Tetragonal Fe4Ir from first principles

The starting structure is a calculated one from the Alexandria database (agm003193532).

How was it computed?
The geometry is from r2SCAN (our DFT code, 500 eV cutoff) under symmetry constraints. Single-point runs followed with PBEsol+SOC (VASP). Values from the hybrid HSE06 (our DFT code) and PBEsol (our DFT code) follow a separate relaxation.

Computing times, on virtual CPUs of a shared AMD EPYC server
Method | k-points | One run
r2SCAN (our DFT code) | 15×15×15 | 2.8 min on 2 CPUs
PBEsol (our DFT code) | 15×15×15 | 2.4 min on 2 CPUs
PBEsol+SOC (VASP) | 15×15×15 | not given
r2SCAN (our DFT code, second run) | 15×15×15 | 77 s on 2 CPUs
HISS (our DFT code) | 12×12×12 | 75 s on 16 CPUs
HSE06 (our DFT code) | 12×12×12 | 85 s on 16 CPUs
PBEsol+DMFT (w2dynamics) | 12×12×12 | not given
One run is the wall time to compute the 5-atom cell from scratch, at fixed geometry with those k-points, plus any analysis of its bands, orbitals and charges, which differs between methods. DMFT's k-points and times are for primitive cells, which can have fewer atoms, and one run covers its bands and all the iterations of its loop.

r2SCAN tends to overstate a metal's moments. HSE06 tends to make a metal's bands too wide and its moments too large, so a GGA is often nearer to measurement. The density of states is a broadened average over interpolated bands, and can be 20% or more from the value at the Fermi level itself. Bulk Fe4Ir was computed with parallel spins. At its relaxed geometry under PBEsol, the lower of two antiparallel starts ends about 40 meV per magnetic atom higher, and no other order was tried.

Where are the atoms?
The crystal is tetragonal (I4/m). Its primitive cell in extended XYZ format, in Å:
5
Lattice="-4.6278 -1.4541 0 4.6278 -1.4541 0 0 1.4541 4.6278" pbc="T T T"
Fe 0.94 0 2.742
Fe -0.94 -1.454 1.886
Fe -1.886 0 3.687
Fe 1.886 -1.454 0.94
Ir 0 0 0

What does the calculation predict?
Formation energy (eV/atom): r2SCAN gives −0.133, HSE06 gives −0.222, PBEsol gives −0.009
Spin moment per atom (μB): r2SCAN gives 2.40, HSE06 gives 2.60, PBEsol gives 2.04, PBEsol+SOC gives 2.17
Volume per atom (Å³): r2SCAN gives 12.46, HSE06 gives 12.95, PBEsol gives 11.78
Bulk modulus (GPa): PBEsol gives 211
Density of states at E_F (states/eV per atom): r2SCAN gives 0.48, HSE06 gives 0.35, PBEsol gives 0.96, PBEsol+SOC gives 0.82
Shear modulus (GPa): PBEsol gives 104

It has no band gap in r2SCAN, and the states at the Fermi level are mainly Fe d. It has none in HISS or HSE06 either. The machine-learned potential SevenNet-0 disagrees on the shear modulus, giving 48 GPa. Dynamical mean-field theory (PBEsol+DMFT in w2dynamics; U = 6.6 eV and J = 0.82 eV on Fe d) describes the paramagnet at 600 K. Such results depend on U and J. The paramagnet is a bad metal, in which d electrons of Fe scatter too strongly to form quasiparticles, so it has no mass enhancement. It has unscreened d moments of up to 2.2 μB.

What is known of its stability?
At 0 K, r2SCAN finds no imaginary vibration at the zone centre.